Relaxed structures: BaMgAg2Al

A uniaxial stress strained BaMgAg2Al along [110]. Positive strain is tensile. The atoms and the rest of the lattice relaxed, so that the only stress is the imposed one.

BaMgAg2Al (I-4m2), relaxed in PBEsol (VASP):
{"group": "I-4m2", "cell": {"a": 4.488, "c": 11.978}, "sites": [["Ag", "4e", 0, 0, 0.3795], ["Al", "2c", 0, 0.5, 0.25], ["Ba", "2a", 0, 0, 0], ["Mg", "2d", 0, 0.5, 0.75]]}

BaMgAg2Al (I-4m2), -1% uniaxial strain along [110], relaxed in r2SCAN (VASP):
{"group": "F222", "cell": {"a": 6.339, "b": 6.436, "c": 12.225}, "sites": [["Ag", "8g", 0, 0, 0.377], ["Al", "4c", 0.25, 0.25, 0.25], ["Ba", "4a", 0, 0, 0], ["Mg", "4d", 0.25, 0.25, 0.75]]}

BaMgAg2Al (I-4m2), -1% uniaxial strain along [110], relaxed in PBEsol (VASP):
{"group": "F222", "cell": {"a": 6.284, "b": 6.375, "c": 12.018}, "sites": [["Ag", "8g", 0, 0, 0.3797], ["Al", "4c", 0.25, 0.25, 0.25], ["Ba", "4a", 0, 0, 0], ["Mg", "4d", 0.25, 0.25, 0.75]]}

BaMgAg2Al (I-4m2), -0.5% uniaxial strain along [110], relaxed in r2SCAN (VASP):
{"group": "F222", "cell": {"a": 6.371, "b": 6.42, "c": 12.209}, "sites": [["Ag", "8g", 0, 0, 0.3769], ["Al", "4c", 0.25, 0.25, 0.25], ["Ba", "4a", 0, 0, 0], ["Mg", "4d", 0.25, 0.25, 0.75]]}

BaMgAg2Al (I-4m2), -0.5% uniaxial strain along [110], relaxed in PBEsol (VASP):
{"group": "F222", "cell": {"a": 6.316, "b": 6.361, "c": 11.999}, "sites": [["Ag", "8g", 0, 0, 0.3796], ["Al", "4c", 0.25, 0.25, 0.25], ["Ba", "4a", 0, 0, 0], ["Mg", "4d", 0.25, 0.25, 0.75]]}

BaMgAg2Al (I-4m2), +0.5% uniaxial strain along [110], relaxed in r2SCAN (VASP):
{"group": "F222", "cell": {"a": 6.387, "b": 6.435, "c": 12.173}, "sites": [["Ag", "8g", 0, 0, 0.3768], ["Al", "4d", 0.25, 0.25, 0.75], ["Ba", "4a", 0, 0, 0], ["Mg", "4c", 0.25, 0.25, 0.25]]}

BaMgAg2Al (I-4m2), +0.5% uniaxial strain along [110], relaxed in PBEsol (VASP):
{"group": "F222", "cell": {"a": 6.334, "b": 6.379, "c": 11.956}, "sites": [["Ag", "8g", 0, 0, 0.3793], ["Al", "4d", 0.25, 0.25, 0.75], ["Ba", "4a", 0, 0, 0], ["Mg", "4c", 0.25, 0.25, 0.25]]}

BaMgAg2Al (I-4m2), +1% uniaxial strain along [110], relaxed in r2SCAN (VASP):
{"group": "F222", "cell": {"a": 6.373, "b": 6.467, "c": 12.152}, "sites": [["Ag", "8g", 0, 0, 0.3766], ["Al", "4d", 0.25, 0.25, 0.75], ["Ba", "4a", 0, 0, 0], ["Mg", "4c", 0.25, 0.25, 0.25]]}

BaMgAg2Al (I-4m2), +1% uniaxial strain along [110], relaxed in PBEsol (VASP):
{"group": "F222", "cell": {"a": 6.322, "b": 6.411, "c": 11.933}, "sites": [["Ag", "8g", 0, 0, 0.3792], ["Al", "4d", 0.25, 0.25, 0.75], ["Ba", "4a", 0, 0, 0], ["Mg", "4c", 0.25, 0.25, 0.25]]}

BaMgAg2Al (I-4m2), +1% uniaxial strain along [110], other dimensions held, relaxed in r2SCAN (VASP):
{"group": "F222", "cell": {"a": 6.403, "b": 6.467, "c": 12.192}, "sites": [["Ag", "8g", 0, 0, 0.3763], ["Al", "4d", 0.25, 0.25, 0.75], ["Ba", "4a", 0, 0, 0], ["Mg", "4c", 0.25, 0.25, 0.25]]}

BaMgAg2Al (I-4m2), +1% uniaxial strain along [110], other dimensions held, relaxed in PBEsol (VASP):
{"group": "F222", "cell": {"a": 6.348, "b": 6.411, "c": 11.978}, "sites": [["Ag", "8g", 0, 0, 0.3791], ["Al", "4d", 0.25, 0.25, 0.75], ["Ba", "4a", 0, 0, 0], ["Mg", "4c", 0.25, 0.25, 0.25]]}
